Crystal record: ZrZnPbAl (Pmmm)

This crystal was built from ZrZnInAl (Pmmm) by replacing In by Pb.

We optimised the atoms and lattice with plane-wave PBEsol in VASP, keeping the symmetry. For comparison we relaxed it with the hybrid HSE06 (VASP), the machine-learned potential PET-OMat-S and LDA (GPAW).

Computing times, on virtual CPUs of a shared Intel Xeon server
Method | k-points | One run
PBEsol (VASP) | 9×9×9 | not given
LDA (GPAW) | 9×9×9 | 2.6 min on 2 CPUs
MS-B86bl (VASP) | 9×9×9 | not given
r2SCAN (GPAW) | 9×9×9 | 97 s on 6 CPUs
HSE06 (VASP) | 8×8×8 | not given
PET-OMat-S | n/a | under 1 s on 1 CPU
One run is the wall time to compute the 4-atom cell from scratch, at fixed geometry with those k-points, plus any analysis of its bands, orbitals and charges, which differs between methods. HSE06 (VASP) takes its exact exchange from every second k-point along each axis.

A machine-learned potential finds that this structure, once disturbed, distorts and gains at least 11 meV per atom. HSE06 tends to make a metal's bands too wide and its moments too large, so a GGA is often nearer to measurement. The density of states is a broadened average over interpolated bands, and can be 20% or more from the value at the Fermi level itself.

Property | Method and value
Formation energy (eV/atom) | PBEsol gives −0.153, HSE06 gives −0.173, PET-OMat-S gives −0.120, LDA gives −0.183
Volume per atom (Å³) | PBEsol gives 19.25, HSE06 gives 19.69, PET-OMat-S gives 20.04, LDA gives 18.60
Bulk modulus (GPa) | PBEsol gives 89, PET-OMat-S gives 78
Density of states at E_F (states/eV per atom) | PBEsol gives 0.46, HSE06 gives 0.36, LDA gives 0.44
Shear modulus (GPa) | PBEsol gives 36, PET-OMat-S gives 30
Debye temperature from elasticity (K) | PBEsol gives 256, PET-OMat-S gives 235

It has no band gap in PBEsol. It has none in HSE06 either.

At 0 K, PBEsol finds no imaginary vibration at the zone centre, though PET-OMat-S finds it unstable, with imaginary vibration in a supercell of 32 atoms (down to 41i cm⁻¹).

data_ZrZnPbAl
_symmetry_space_group_name_H-M 'Pmmm'
_symmetry_Int_Tables_number 47
_cell_length_a 4.146
_cell_length_b 4.163
_cell_length_c 4.461
_cell_angle_alpha 90
_cell_angle_beta 90
_cell_angle_gamma 90
loop_
_atom_site_label
_atom_site_fract_x
_atom_site_fract_y
_atom_site_fract_z
Al1 0.5 0.5 0
Zn1 0 0.5 0.5
Zr1 0 0 0
Pb1 0.5 0 0.5